Relaxed structures: Mg6ZnGa

In Mg6ZnGa, one Mg atom in 24 (next to 2 Ga, 8 Mg and 2 Zn) was replaced by In, Sn or Au. All runs used one cell of 32 atoms, in which the atoms and the lattice relaxed.

Mg6ZnGa (Fmmm), relaxed in r2SCAN:
{"group": "Fmmm", "cell": {"a": 6.4, "b": 8.123, "c": 12.445}, "sites": [["Ga", "4b", 0, 0, 0.5], ["Mg", "8i", 0, 0, 0.2488], ["Mg", "16j", 0.25, 0.25, 0.1175], ["Zn", "4a", 0, 0, 0]]}

Mg6ZnGa (started in Fmmm), relaxed in PBEsol (doubtful: it relaxed to a cell whose proportions differ from the given one's by over 8%):
{"group": "C2/m", "cell": {"a": 6.363, "b": 8.2, "c": 6.952, "beta": 117.21}, "sites": [["Ga", "2b", 0, 0.5, 0], ["Mg", "4i", 0.2488, 0, 0.4976], ["Mg", "8j", 0.132, 0.25, 0.7641], ["Zn", "2a", 0, 0, 0]]}

Mg6ZnGa (Fmmm), relaxed in HSE06:
{"group": "Fmmm", "cell": {"a": 6.415, "b": 8.332, "c": 12.418}, "sites": [["Ga", "4b", 0, 0, 0.5], ["Mg", "8i", 0, 0, 0.2497], ["Mg", "16j", 0.25, 0.25, 0.1188], ["Zn", "4a", 0, 0, 0]]}

Mg6ZnGa (Fmmm), relaxed in HSE12s:
{"group": "Fmmm", "cell": {"a": 6.417, "b": 8.363, "c": 12.432}, "sites": [["Ga", "4b", 0, 0, 0.5], ["Mg", "8i", 0, 0, 0.25], ["Mg", "16j", 0.25, 0.25, 0.1191], ["Zn", "4a", 0, 0, 0]]}

In substituting for Mg (next to 2 Ga, 8 Mg and 2 Zn) in Mg6ZnGa (Fmmm), 1 in 24, relaxed in r2SCAN:
32
Lattice="-0.0153 8.2441 0.0016 -5.7982 4.1335 6.7299 6.9072 4.1108 5.5773" pbc="T T T"
Mg 3.442 8.259 2.815
Mg 0.278 4.102 3.102
Mg 0.255 8.264 3.075
Mg -2.908 8.263 3.368
Mg 5.187 6.182 4.27
Mg 5.184 10.283 4.281
In 1.996 6.18 4.453
Mg 1.999 10.302 4.58
Mg -1.177 6.179 4.848
Mg -1.187 10.322 4.859
Mg -4.349 6.192 5.123
Mg -4.356 10.314 5.124
Zn 6.883 12.351 5.586
Zn 3.75 8.264 5.881
Ga 3.798 12.32 5.887
Ga 0.47 8.285 6.189
Zn 0.515 12.341 6.174
Ga -2.647 4.132 6.447
Zn -2.619 8.254 6.448
Ga -5.78 8.251 6.731
Mg 5.455 6.186 7.177
Mg 5.466 10.272 7.199
Mg 2.265 6.181 7.379
Mg 2.266 10.302 7.471
Mg -0.909 6.175 7.755
Mg -0.932 10.333 7.779
Mg -4.08 6.192 8.038
Mg -4.089 10.314 8.026
Mg 3.995 8.222 8.922
Mg 0.826 8.231 9.233
Mg 0.826 12.383 9.209
Mg -2.338 8.23 9.514

In substituting for Mg (next to 2 Ga, 8 Mg and 2 Zn) in Mg6ZnGa (Fmmm), 1 in 24, relaxed in PBEsol (doubtful: it relaxed to a cell whose proportions differ from the given one's by over 8%):
32
Lattice="-0.0141 8.2763 0.0013 -5.7744 4.1486 6.7116 6.8725 4.1276 5.5556" pbc="T T T"
Zn -0.019 8.274 0.007
Mg 3.426 8.289 2.804
Mg 0.275 4.12 3.092
Mg 0.255 8.293 3.063
Mg -2.895 8.292 3.363
Mg 5.161 6.205 4.253
Mg 5.16 10.326 4.26
In 1.987 6.205 4.443
Mg 1.991 10.343 4.558
Mg -1.168 6.204 4.831
Mg -1.18 10.359 4.839
Mg -4.328 6.215 5.109
Mg -4.336 10.353 5.105
Zn 3.727 8.297 5.859
Ga 3.764 12.373 5.863
Ga 0.478 8.312 6.163
Zn 0.514 12.388 6.153
Ga -2.636 4.147 6.428
Zn -2.613 8.284 6.428
Ga -5.757 8.283 6.714
Mg 5.422 6.207 7.154
Mg 5.435 10.317 7.172
Mg 2.25 6.205 7.363
Mg 2.251 10.343 7.449
Mg -0.908 6.202 7.732
Mg -0.932 10.368 7.754
Mg -4.067 6.215 8.018
Mg -4.075 10.353 8.002
Mg 3.974 8.257 8.89
Mg 0.819 8.266 9.207
Mg 0.817 12.428 9.179
Mg -2.335 8.265 9.483

In substituting for Mg (next to 2 Ga, 8 Mg and 2 Zn) in Mg6ZnGa (Fmmm), 1 in 24, relaxed in HSE06:
32
Lattice="-0.0255 8.4199 0.0024 -5.8243 4.2294 6.7375 6.9204 4.1905 5.5778" pbc="T T T"
Mg 3.441 8.429 2.804
Mg 0.27 4.191 3.093
Mg 0.245 8.438 3.087
Mg 5.192 6.307 4.26
Mg 5.181 10.497 4.267
In 1.993 6.31 4.456
Mg 1.99 10.52 4.565
Mg -1.19 6.314 4.84
Mg -1.203 10.542 4.848
Mg -4.372 6.329 5.119
Mg -4.386 10.539 5.114
Zn 6.887 12.607 5.587
Zn 3.738 8.433 5.882
Ga 3.782 12.582 5.884
Ga 0.467 8.458 6.186
Zn 0.508 12.607 6.176
Ga -2.662 4.225 6.454
Zn -2.642 8.433 6.454
Ga -5.81 8.434 6.742
Mg 5.455 6.309 7.194
Mg 5.466 10.488 7.211
Mg 2.262 6.31 7.409
Mg 2.256 10.52 7.489
Mg -0.917 6.312 7.774
Mg -0.95 10.552 7.795
Mg -4.118 10.54 8.043
Mg -4.104 6.329 8.062
Mg 3.995 8.398 8.937
Mg 3.99 12.628 8.943
Mg 0.813 8.412 9.233
Mg 0.807 12.642 9.227
Mg -2.36 8.412 9.53

Sn substituting for Mg (next to 2 Ga, 8 Mg and 2 Zn) in Mg6ZnGa (Fmmm), 1 in 24, relaxed in r2SCAN:
32
Lattice="-0.0304 8.3327 0.0027 -5.7795 4.189 6.7123 6.8654 4.1435 5.5602" pbc="T T T"
Zn -0.037 8.328 0.011
Mg 3.411 8.352 2.806
Mg 0.266 4.136 3.093
Mg 0.238 8.36 3.074
Mg -2.911 8.357 3.358
Mg 5.147 6.236 4.256
Mg 5.143 10.383 4.272
Sn 1.971 6.244 4.397
Mg 1.972 10.41 4.573
Mg -1.178 6.251 4.832
Mg -1.202 10.437 4.85
Mg -4.339 6.266 5.105
Mg -4.355 10.433 5.102
Zn 3.744 8.36 5.873
Ga 3.783 12.43 5.875
Ga 0.425 8.39 6.181
Zn 0.462 12.46 6.172
Ga -2.637 4.184 6.432
Zn -2.625 8.348 6.432
Ga -5.774 8.349 6.719
Mg 5.412 6.239 7.159
Mg 5.426 10.376 7.192
Mg 2.237 6.244 7.327
Mg 2.234 10.41 7.455
Mg -0.916 6.249 7.736
Mg -0.954 10.444 7.774
Mg -4.075 6.266 8.016
Mg -4.092 10.433 7.998
Mg 3.959 8.302 8.894
Mg 0.806 8.319 9.206
Mg 0.796 12.518 9.182
Mg -2.344 8.316 9.494

Sn substituting for Mg (next to 2 Ga, 8 Mg and 2 Zn) in Mg6ZnGa (Fmmm), 1 in 24, relaxed in PBEsol (doubtful: it relaxed to a cell whose proportions differ from the given one's by over 8%):
32
Lattice="-0.0254 8.3494 0.0024 -5.7439 4.1938 6.7007 6.836 4.1555 5.5571" pbc="T T T"
Zn -0.029 8.347 0.009
Mg 3.401 8.368 2.804
Mg 0.268 4.147 3.088
Mg 0.245 8.375 3.063
Mg -2.889 8.369 3.359
Mg 5.124 6.251 4.252
Mg 5.123 10.41 4.266
Sn 1.968 6.257 4.412
Mg 1.969 10.432 4.563
Mg -1.165 6.263 4.824
Mg -1.186 10.454 4.84
Mg -4.311 6.276 5.099
Mg -4.325 10.451 5.091
Zn 3.72 8.379 5.869
Ga 3.751 12.467 5.866
Ga 0.454 8.397 6.165
Zn 0.484 12.485 6.163
Ga -2.611 4.19 6.421
Zn -2.607 8.361 6.421
Ga -5.744 8.363 6.705
Mg 5.388 6.252 7.153
Mg 5.405 10.404 7.183
Mg 2.236 6.257 7.341
Mg 2.233 10.432 7.449
Mg -0.898 6.262 7.724
Mg -0.935 10.46 7.759
Mg -4.046 6.277 8.004
Mg -4.06 10.451 7.985
Mg 3.951 8.325 8.885
Mg 0.812 8.339 9.201
Mg 0.803 12.539 9.171
Mg -2.324 8.333 9.476

Sn substituting for Mg (next to 2 Ga, 8 Mg and 2 Zn) in Mg6ZnGa (Fmmm), 1 in 24, relaxed in HSE06:
32
Lattice="-0.0342 8.5132 0.0033 -5.7896 4.2828 6.7252 6.8657 4.2305 5.5643" pbc="T T T"
Ga -0.015 4.249 0.009
Zn -0.039 8.51 0.013
Mg 3.433 4.22 2.793
Mg 3.407 8.526 2.801
Mg 0.264 4.231 3.088
Mg 0.236 8.537 3.087
Mg 5.141 6.366 4.251
Mg 5.131 10.609 4.261
Sn 1.969 6.379 4.405
Mg 1.965 10.635 4.559
Mg -1.178 6.389 4.83
Mg -1.201 10.662 4.841
Mg -4.347 6.404 5.108
Mg -4.366 10.661 5.095
Zn 3.714 8.537 5.877
Ga 3.749 12.707 5.874
Ga 0.442 8.563 6.176
Zn 0.478 12.734 6.174
Ga -2.625 4.277 6.446
Zn -2.636 8.53 6.445
Mg 5.398 6.369 7.181
Mg 5.416 10.604 7.21
Mg 2.232 6.379 7.363
Mg 2.226 10.635 7.475
Mg -0.913 6.389 7.76
Mg -0.959 10.665 7.794
Mg -4.085 6.404 8.047
Mg -4.105 10.661 8.019
Mg 3.959 8.486 8.916
Mg 3.948 12.765 8.924
Mg 0.796 8.505 9.212
Mg 0.782 12.784 9.206

Au substituting for Mg (next to 2 Ga, 8 Mg and 2 Zn) in Mg6ZnGa (Fmmm), 1 in 24, relaxed in r2SCAN (doubtful):
32
Lattice="-0.0123 8.1929 0.0009 -5.7496 4.1054 6.6989 6.8526 4.087 5.5516" pbc="T T T"
Ga 0.005 4.093 0.016
Zn -0.017 8.188 0.026
Mg -1.398 2.051 1.63
Mg 3.395 4.16 2.845
Mg 3.387 8.127 2.861
Mg 0.318 4.158 3.141
Mg 0.307 8.124 3.125
Au 1.966 6.143 4.237
Mg 5.092 6.146 4.297
Mg 5.12 10.229 4.251
Mg 1.988 10.239 4.556
Mg -1.149 10.247 4.821
Mg -1.1 6.14 4.861
Mg -4.308 6.151 5.114
Mg -4.315 10.248 5.109
Zn 3.693 8.211 5.835
Ga 3.729 12.253 5.844
Ga 0.509 8.223 6.137
Zn 0.539 12.266 6.122
Zn -2.598 8.203 6.437
Ga -2.619 12.297 6.43
Mg 2.228 6.141 7.127
Mg 5.399 10.212 7.157
Mg 2.25 10.239 7.437
Mg -0.898 10.263 7.73
Mg -0.936 6.147 7.764
Mg -4.042 6.151 8.047
Mg -4.052 10.248 8.008
Mg 3.965 8.156 8.874
Mg 3.968 12.307 8.894
Mg 0.823 8.17 9.181
Mg 0.822 12.321 9.16

Au substituting for Mg (next to 2 Ga, 8 Mg and 2 Zn) in Mg6ZnGa (Fmmm), 1 in 24, relaxed in PBEsol (doubtful: it relaxed to a cell whose proportions differ from the given one's by over 8%):
32
Lattice="-0.0099 8.2803 0.0009 -5.6949 4.1476 6.6581 6.7929 4.1326 5.5203" pbc="T T T"
Ga 0.002 4.134 0.017
Zn -0.016 8.279 0.025
Mg -1.389 2.069 1.625
Mg 3.364 4.203 2.824
Mg 3.358 8.218 2.841
Mg 0.317 4.199 3.119
Mg 0.308 8.214 3.103
Mg -2.854 8.302 3.327
Au 1.951 6.209 4.225
Mg 5.078 10.341 4.222
Mg 5.027 6.213 4.272
Mg 1.973 10.348 4.522
Mg -1.066 6.204 4.828
Mg -1.135 10.355 4.788
Mg -4.266 6.216 5.083
Mg -4.273 10.356 5.071
Zn 3.651 8.299 5.8
Ga 3.681 12.389 5.805
Ga 0.525 8.308 6.093
Zn 0.551 12.397 6.083
Zn -2.569 8.29 6.397
Ga -2.586 12.427 6.392
Mg 2.211 6.208 7.09
Mg 5.353 10.327 7.117
Mg 2.235 10.348 7.402
Mg -0.919 6.215 7.722
Mg -0.884 10.369 7.685
Mg -4.001 6.216 8.002
Mg -4.01 10.356 7.966
Mg 3.938 8.248 8.825
Mg 0.82 8.262 9.132
Mg 0.817 12.448 9.109

Au substituting for Mg (next to 2 Ga, 8 Mg and 2 Zn) in Mg6ZnGa (Fmmm), 1 in 24, relaxed in HSE06:
32
Lattice="-0.0096 8.4242 0.0011 -5.7379 4.2196 6.6927 6.8401 4.2048 5.5452" pbc="T T T"
Ga 0.001 4.208 0.017
Zn -0.02 8.42 0.027
Mg -1.403 2.11 1.643
Mg 3.388 4.273 2.846
Mg 3.381 8.364 2.84
Mg 0.316 4.269 3.119
Mg 0.311 8.36 3.127
Au 1.962 6.317 4.221
Mg 5.111 10.522 4.233
Mg 5.057 6.32 4.283
Mg 1.986 10.529 4.535
Mg -1.07 6.313 4.842
Mg -1.143 10.534 4.804
Mg -4.299 6.324 5.099
Mg -4.306 10.536 5.082
Zn 3.676 8.441 5.831
Ga 3.714 12.599 5.839
Ga 0.521 8.457 6.131
Zn 0.555 12.615 6.115
Zn -2.585 8.434 6.429
Ga -2.604 12.643 6.425
Mg 2.225 6.316 7.129
Mg 5.39 10.504 7.164
Mg 2.25 10.529 7.449
Mg -0.89 10.552 7.737
Mg -0.924 6.319 7.769
Mg -4.041 10.536 8.012
Mg -4.032 6.324 8.051
Mg 3.968 8.395 8.884
Mg 3.965 12.652 8.877
Mg 0.821 8.405 9.165
Mg 0.818 12.662 9.17

Au substituting for Mg (next to 2 Ga, 8 Mg and 2 Zn) in Mg6ZnGa (Fmmm), 1 in 24, relaxed in HSE12s:
32
Lattice="-0.0131 8.4481 0.001 -5.742 4.2339 6.7003 6.8448 4.2138 5.5546" pbc="T T T"
Ga -0.002 4.22 0.018
Zn -0.022 8.444 0.026
Mg -1.404 2.117 1.648
Mg 3.381 8.385 2.839
Mg 3.39 4.285 2.855
Mg 0.315 4.282 3.119
Mg 0.309 8.382 3.135
Au 1.961 6.334 4.228
Mg 5.111 10.549 4.239
Mg 5.059 6.336 4.289
Mg 1.983 10.558 4.538
Mg -1.074 6.332 4.848
Mg -1.147 10.566 4.808
Mg -4.304 6.343 5.103
Mg -4.313 10.568 5.082
Zn 3.669 8.463 5.835
Ga 3.716 12.632 5.85
Ga 0.517 8.482 6.141
Zn 0.559 12.652 6.119
Zn -2.589 8.457 6.437
Ga -2.61 12.681 6.433
Mg 2.228 6.333 7.15
Mg 5.391 10.531 7.177
Mg 2.249 10.557 7.46
Mg -0.891 10.583 7.749
Mg -0.923 6.336 7.782
Mg -4.045 10.567 8.022
Mg -4.035 6.343 8.064
Mg 3.97 8.419 8.899
Mg 3.966 12.684 8.887
Mg 0.819 8.43 9.174
Mg 0.816 12.696 9.186
